Relaxed structures: HfZrN2

Superlattices of HfZrN2 and TiZrN2 were built with (10-10) interfaces. Each has n planes of Hf and then n of Ti, and n was varied. Each stands free: its atoms and lattice relaxed, so the two kinds of layer share one in-plane lattice. The two pure crystals are given unstrained, in the same structure.

HfTiZr2N4 (Pmm2), 1 + 1 superlattice, relaxed in PBEsol (VASP):
{"group": "Pmm2", "cell": {"a": 3.099, "b": 5.35, "c": 5.358}, "sites": [["Hf", "1a", 0, 0, 0.6667], ["N", "2g", 0, 0.2411, 0.0036], ["N", "2h", 0.5, 0.2434, 0.4964], ["Ti", "1c", 0.5, 0, 0.1659], ["Zr", "1b", 0, 0.5, 0.3318], ["Zr", "1d", 0.5, 0.5, 0.8356]]}

HfTiZr2N4 (Pmm2), 2 + 2 superlattice, relaxed in PBEsol (VASP):
{"group": "Pmm2", "cell": {"a": 3.1, "b": 5.345, "c": 10.715}, "sites": [["Hf", "1a", 0, 0, 0.8379], ["Hf", "1c", 0.5, 0, 0.5789], ["N", "2g", 0, 0.2414, 0.0046], ["N", "2g", 0, 0.2435, 0.4953], ["N", "2h", 0.5, 0.238, 0.2488], ["N", "2h", 0.5, 0.2452, 0.7507], ["Ti", "1a", 0, 0, 0.3285], ["Ti", "1c", 0.5, 0, 0.0884], ["Zr", "1b", 0, 0.5, 0.1671], ["Zr", "1b", 0, 0.5, 0.6666], ["Zr", "1d", 0.5, 0.5, 0.4138], ["Zr", "1d", 0.5, 0.5, 0.9198]]}
